Relaxed structures: SnSi7

In SnSi7, every Sn atom was replaced by Ge or Pb. Each began in the structure of SnSi7, and the atoms and the lattice relaxed within its symmetry.

SnSi7 (P3m1), relaxed in r2SCAN (our DFT code):
{"group": "P3m1", "cell": {"a": 3.925, "c": 13.047}, "sites": [["Si", "1a", 0, 0, 0.2674], ["Si", "1a", 0, 0, 0.7862], ["Si", "1a", 0, 0, 0.9683], ["Si", "1c", "2/3", "1/3", 0.0272], ["Si", "1c", "2/3", "1/3", 0.2096], ["Si", "1c", "2/3", "1/3", 0.5473], ["Si", "1c", "2/3", "1/3", 0.7276], ["Sn", "1a", 0, 0, 0.4664]]}

SnSi7 (P3m1), relaxed in LDA (VASP):
{"group": "P3m1", "cell": {"a": 3.899, "c": 12.964}, "sites": [["Si", "1a", 0, 0, 0.2659], ["Si", "1a", 0, 0, 0.7869], ["Si", "1a", 0, 0, 0.969], ["Si", "1c", "2/3", "1/3", 0.0267], ["Si", "1c", "2/3", "1/3", 0.2089], ["Si", "1c", "2/3", "1/3", 0.5487], ["Si", "1c", "2/3", "1/3", 0.729], ["Sn", "1a", 0, 0, 0.465]]}

GeSi7 (P3m1), relaxed in r2SCAN (our DFT code):
{"group": "P3m1", "cell": {"a": 3.85, "c": 12.738}, "sites": [["Ge", "1a", 0, 0, 0.4683], ["Si", "1a", 0, 0, 0.2789], ["Si", "1a", 0, 0, 0.7822], ["Si", "1a", 0, 0, 0.9685], ["Si", "1c", "2/3", "1/3", 0.0308], ["Si", "1c", "2/3", "1/3", 0.2171], ["Si", "1c", "2/3", "1/3", 0.5342], ["Si", "1c", "2/3", "1/3", 0.7199]]}

PbSi7 (P3m1), relaxed in r2SCAN (our DFT code):
{"group": "P3m1", "cell": {"a": 3.94, "c": 13.166}, "sites": [["Pb", "1a", 0, 0, 0.4638], ["Si", "1a", 0, 0, 0.2621], ["Si", "1a", 0, 0, 0.7885], ["Si", "1a", 0, 0, 0.9689], ["Si", "1c", "2/3", "1/3", 0.0258], ["Si", "1c", "2/3", "1/3", 0.2065], ["Si", "1c", "2/3", "1/3", 0.5532], ["Si", "1c", "2/3", "1/3", 0.7313]]}

PbSi7 (P3m1), relaxed in PBEsol (our DFT code):
{"group": "P3m1", "cell": {"a": 3.928, "c": 13.126}, "sites": [["Pb", "1a", 0, 0, 0.4629], ["Si", "1a", 0, 0, 0.2612], ["Si", "1a", 0, 0, 0.7888], ["Si", "1a", 0, 0, 0.9693], ["Si", "1c", "2/3", "1/3", 0.0255], ["Si", "1c", "2/3", "1/3", 0.2062], ["Si", "1c", "2/3", "1/3", 0.5538], ["Si", "1c", "2/3", "1/3", 0.7322]]}

PbSi7 (P3m1), relaxed in LDA (VASP):
{"group": "P3m1", "cell": {"a": 3.917, "c": 13.108}, "sites": [["Pb", "1a", 0, 0, 0.4623], ["Si", "1a", 0, 0, 0.26], ["Si", "1a", 0, 0, 0.7893], ["Si", "1a", 0, 0, 0.9694], ["Si", "1c", "2/3", "1/3", 0.0253], ["Si", "1c", "2/3", "1/3", 0.2056], ["Si", "1c", "2/3", "1/3", 0.5551], ["Si", "1c", "2/3", "1/3", 0.733]]}

GeSi7 (P3m1), held on the lattice of SnSi7, relaxed in r2SCAN (our DFT code):
{"group": "P3m1", "cell": {"a": 3.925, "c": 13.047}, "sites": [["Ge", "1a", 0, 0, 0.4685], ["Si", "1a", 0, 0, 0.2788], ["Si", "1a", 0, 0, 0.7823], ["Si", "1a", 0, 0, 0.9684], ["Si", "1c", "2/3", "1/3", 0.0308], ["Si", "1c", "2/3", "1/3", 0.217], ["Si", "1c", "2/3", "1/3", 0.5343], ["Si", "1c", "2/3", "1/3", 0.7199]]}

GeSi7 (P3m1), held on the lattice of SnSi7, relaxed in PBEsol (our DFT code):
{"group": "P3m1", "cell": {"a": 3.913, "c": 13.002}, "sites": [["Ge", "1a", 0, 0, 0.4684], ["Si", "1a", 0, 0, 0.2787], ["Si", "1a", 0, 0, 0.7824], ["Si", "1a", 0, 0, 0.9684], ["Si", "1c", "2/3", "1/3", 0.0307], ["Si", "1c", "2/3", "1/3", 0.2168], ["Si", "1c", "2/3", "1/3", 0.5345], ["Si", "1c", "2/3", "1/3", 0.7201]]}
